Computed properties of Pb2Sn2SeS2Te (Cm)

This crystal was derived from Pb2Sn2S3Te (Cm; itself made from PbS by substitution) by replacing 33.3% of the S by Se in an ordered pattern.

The geometry is from HSE06 (our DFT code, 420 eV cutoff) under symmetry constraints. Values from r2SCAN (our DFT code), the machine-learned potential MACE-MPA-0 and r2SCAN+rVV10 (our DFT code) follow a separate relaxation.

Computing times, on virtual CPUs of a shared AMD EPYC server
Method | k-points | One run
HSE06 (our DFT code) | 4×4×2 | 2.3 min on 1 CPU
r2SCAN (our DFT code) | 7×7×4 | 2 min on 1 CPU
r2SCAN+rVV10 (our DFT code) | 7×7×4 | 70 s on 1 CPU
HISS (our DFT code) | 4×4×2 | 2 min on 1 CPU
MACE-MPA-0 | n/a | under 1 s on 1 CPU
One run is the wall time to compute the 8-atom cell from scratch, at fixed geometry with those k-points, plus any analysis of its bands, orbitals and charges, which differs between methods. Semilocal runs correct the energies, forces and stresses of HSE06 (our DFT code) and HISS (our DFT code) for a coarse k-mesh, and a single run's time leaves them out.

Spin-orbit coupling is left out of the properties listed below, though the crystal holds Pb and Te. The formation energy's elemental references include the S8 molecule. The HSE06 k-mesh is coarse, which can put its gap about 0.05 eV off.

Band gap (eV): HSE06 gives 0.55, r2SCAN gives 0.44, r2SCAN+rVV10 gives 0.31
Formation energy (eV/atom): HSE06 gives −0.430, r2SCAN gives −0.492, MACE-MPA-0 gives −0.440, r2SCAN+rVV10 gives −0.523
Volume per atom (Å³): HSE06 gives 28.57, r2SCAN gives 28.71, MACE-MPA-0 gives 29.13, r2SCAN+rVV10 gives 27.91
Harmonic-mean electron mass (m_e): r2SCAN gives 0.144

In HSE06 the gap is direct. VdW-DF2 in the program VASP disagrees on the volume per atom, giving 32.73 Å³.

The polar vibrations of monochalcogenides of Ge, Sn or Pb are sensitive to the pseudopotential, the basis and, with a narrow gap or none, the k-mesh. Under one functional, two programs can differ on them by tens of cm⁻¹, and even on whether the cell is stable, so a difference between methods needn't come from the functional. At 0 K, HSE06 finds no imaginary vibration at the zone centre, though MACE-MPA-0 finds it unstable against strain.

The crystal is monoclinic (Cm). Its primitive cell in extended XYZ format, in Å:
8
Lattice="7.1447 -2.1448 -0.0408 7.1447 2.1448 -0.0408 -1.3413 0 7.4647" pbc="T T T"
Se 1.268 0 2.72
S 11.848 0 4.511
S 5.105 0 0.688
Sn 6.335 0 3.746
Sn 2.76 0 5.678
Te 7.837 0 6.349
Pb 14.111 0 0.062
Pb 10.345 0 2.005